Relaxed structures: Ge3Si3N8

In Ge3Si3N8, one Ge atom in 6 (site 2 of 2) was replaced by Ga, In or Sb. All runs used one cell of 28 atoms, in which the atoms and the lattice relaxed.

Ga substituting for Ge (site 2 of 2) in Ge3Si3N8 (C2), 1 in 6, relaxed in LDA (VASP):
28
Lattice="0 -6.5411 -0.0133 -6.6406 0 0 0 -0.0307 -6.6589" pbc="T T T"
N -0.174 -5.127 -6.414
N -3.19 -4.722 -6.42
Ge -1.667 -1.673 -5.868
N -5.188 -3.152 -5.228
N -4.712 -0.198 -5.18
Si -3.322 -5.733 -4.989
Si -6.632 -4.131 -5.013
N -1.368 -3.142 -4.877
N -1.882 -0.178 -4.771
Ge -5 -1.658 -4.125
N -6.521 -5.144 -3.583
N -3.527 -4.788 -3.584
Ga -2.423 -3.286 -3.336
Si -0.889 -0.015 -3.329
N -3.527 -1.784 -3.088
N -6.521 -1.427 -3.089
Ge -5 -4.914 -2.547
N -1.882 -6.394 -1.901
N -1.368 -3.429 -1.795
Si -6.632 -2.441 -1.659
Si -3.322 -0.839 -1.683
N -4.712 -6.374 -1.492
N -5.188 -3.42 -1.445
Ge -1.667 -4.899 -0.804
N -3.19 -1.85 -0.252
N -0.174 -1.445 -0.258
Si -4.184 -3.271 -0.007
Ge -5.745 0 0

In substituting for Ge (site 2 of 2) in Ge3Si3N8 (C2), 1 in 6, relaxed in LDA (VASP):
28
Lattice="0 -6.5698 -0.0248 -6.7291 0 0 0 -0.0425 -6.7106" pbc="T T T"
N -3.221 -4.765 -6.45
N -0.157 -5.194 -6.448
Ge -1.664 -1.676 -5.983
N -5.225 -3.178 -5.274
N -4.786 -0.243 -5.252
Si -6.678 -4.163 -5.086
N -1.311 -3.161 -5.055
Si -3.393 -5.827 -5.043
N -1.921 -0.216 -4.811
Ge -5.116 -1.661 -4.165
N -6.64 -5.165 -3.624
N -3.662 -4.932 -3.629
In -2.44 -3.306 -3.368
Si -0.925 -0.021 -3.355
N -3.662 -1.68 -3.106
N -6.64 -1.447 -3.111
Ge -5.116 -4.951 -2.57
N -1.921 -6.397 -1.925
N -1.311 -3.451 -1.68
Si -3.393 -0.786 -1.693
Si -6.678 -2.45 -1.649
N -4.786 -6.37 -1.484
N -5.225 -3.434 -1.461
Ge -1.664 -4.936 -0.753
N -3.221 -1.848 -0.285
N -0.157 -1.418 -0.288
Si -4.21 -3.285 -0.012
Ge -5.815 0 0

Sb substituting for Ge (site 2 of 2) in Ge3Si3N8 (C2), 1 in 6, relaxed in LDA (VASP):
28
Lattice="0 -6.5347 -0.0073 -6.7134 0 0 0 -0.0244 -6.7701" pbc="T T T"
N -0.136 -5.164 -6.501
N -3.239 -4.744 -6.499
Ge -1.663 -1.62 -6.068
N -5.22 -3.139 -5.328
N -4.782 -0.205 -5.255
Si -6.647 -4.137 -5.153
N -1.342 -3.162 -5.194
Si -3.378 -5.768 -5.07
N -1.918 -0.197 -4.846
Ge -5.111 -1.654 -4.202
N -3.645 -4.826 -3.656
N -6.646 -5.094 -3.642
Sb -2.345 -3.28 -3.389
Si -0.932 -0.012 -3.385
N -3.645 -1.734 -3.121
N -6.646 -1.465 -3.135
Ge -5.111 -4.905 -2.575
N -1.918 -6.362 -1.932
Si -3.378 -0.791 -1.707
N -1.342 -3.397 -1.584
Si -6.647 -2.422 -1.625
N -4.782 -6.354 -1.523
N -5.22 -3.42 -1.449
Ge -1.663 -4.939 -0.709
N -3.239 -1.815 -0.278
N -0.136 -1.395 -0.277
Si -4.211 -3.267 -0.004
Ge -5.758 0 0
